Crystal record: Ta2Co3NiSi4 (C222)

This crystal was derived from Hf2Co3NiSi4 (C222; itself made from Co2HfSi2 by substitution) by replacing Hf by Ta.

We optimised the atoms and lattice with plane-wave r2SCAN in our DFT code, keeping the symmetry. We then ran PBEsol+SOC (VASP) on the result. For comparison we relaxed it with PBEsol (our DFT code).

Computing times, on virtual CPUs of a shared AMD EPYC server
Method | k-points | One run
r2SCAN (our DFT code) | 7×7×6 | 2.2 min on 2 CPUs
PBEsol (our DFT code) | 7×7×6 | 2.2 min on 1 CPU
PBEsol+SOC (VASP) | 7×7×6 | not given
r2SCAN (our DFT code, second run) | 7×7×6 | 1.8 min on 2 CPUs
MS1 (VASP) | 7×7×6 | not given
HSE06 (our DFT code) | 7×7×6 | 1.9 min on 12 CPUs
One run is the wall time to compute the 10-atom cell from scratch, at fixed geometry with those k-points, plus any analysis of its bands, orbitals and charges, which differs between methods.

r2SCAN tends to overstate a metal's moments. The spins were started parallel, and another order may lie lower.

Property | r2SCAN | PBEsol | PBEsol+SOC
Formation energy (eV/atom) | −0.443 | −0.563 | n/a
Spin moment per atom (μB) | 0.08 | 0.03 | 0.03
Volume per atom (Å³) | 12.51 | 12.44 | n/a
Bulk modulus (GPa) | 227 | 228 | n/a

It has no band gap in r2SCAN, and the states at the Fermi level are mainly Co d and Ta d. The hybrid HISS in our DFT code has no result, as its electronic state failed the program's own checks.

At 0 K, PBEsol finds no imaginary vibration at the zone centre, though the machine-learned potential SevenNet-l3i5 finds it unstable, with imaginary vibration at the zone centre (down to 57i cm⁻¹).

The crystal is orthorhombic (C222). Its primitive cell in JSON:
{"lattice_angstrom": [[2.5333, -4.8747, 0.0], [2.5333, 4.8747, 0.0], [0.0, 0.0, 5.0666]], "species": ["Si", "Si", "Si", "Si", "Co", "Co", "Co", "Ni", "Ta", "Ta"], "fractional": [[0.3806, 0.1157, 0.7484], [0.6194, 0.8843, 0.7484], [0.8843, 0.6194, 0.2516], [0.1157, 0.3806, 0.2516], [0.5, 0.5, 0.5], [0.0, 0.0, 0.5], [0.0, 0.0, 0.0], [0.5, 0.5, 0.0], [0.0, 0.5, 0.7495], [0.5, 0.0, 0.2505]]}